Monoclinic Be2SnGeP2As2 from first principles

This crystal was modelled from BeSnPAs (I212121) by replacing 50% of the Sn by Ge in an ordered pattern.

Structure relaxed by HSE06 in our DFT code. Relaxed separately: r2SCAN (our DFT code) and the machine-learned potential PET-MAD-S 1.6.

Computing times, on virtual CPUs of a shared AMD EPYC server
Method | k-points | One run
HSE06 (our DFT code) | 6×6×6 | 2.5 min on 4 CPUs
r2SCAN (our DFT code) | 6×6×6 | 2.1 min on 1 CPU
TPSS (VASP) | 6×6×6 | not given
HSE03 (our DFT code) | 3×3×3 | 83 s on 1 CPU
PET-MAD-S 1.6 | n/a | under 1 s on 1 CPU
One run is the wall time to compute the 8-atom cell from scratch, at fixed geometry with those k-points, plus any analysis of its bands, orbitals and charges, which differs between methods. Semilocal runs correct the energies, forces and stresses of HSE03 (our DFT code) for a coarse k-mesh, and a single run's time leaves them out.

The formation energy's elemental references include orthorhombic P.

Band gap (eV): HSE06 gives 1.33, r2SCAN gives 0.94
Formation energy (eV/atom): HSE06 gives −0.273, r2SCAN gives −0.269, PET-MAD-S 1.6 gives −0.264
Volume per atom (Å³): HSE06 gives 19.69, r2SCAN gives 19.81, PET-MAD-S 1.6 gives 19.88
Bulk modulus (GPa): PET-MAD-S 1.6 gives 72
Harmonic-mean electron mass (m_e): r2SCAN gives 0.332
Harmonic-mean hole mass (m_e): r2SCAN gives 0.21

In HSE06 the gap is indirect. LDA in the program VASP disagrees on the band gap, giving 0.49 eV. PBEsol in our DFT code disagrees on the band gap, giving 0.54 eV.

At 0 K, HSE06 finds no imaginary vibration at the zone centre. Its HSE06 energy of mixing from BeSnPAs and BeGePAs in the I212121 structure is +11 meV/atom.

{"space_group": "C2 (No. 5)", "abc_angstrom": [7.62, 10.844, 5.388], "angles": [90, 134.95, 90], "sites": [["Be", "2b", 0, 0.8684, 0.5], ["Be", "2a", 0, 0.6322, 0], ["P", "4c", 0.2846, 0.2548, 0.5488], ["As", "4c", 0.2361, 0.4951, 0.0304], ["Ge", "2b", 0, 0.3724, 0.5], ["Sn", "2a", 0, 0.1273, 0]]}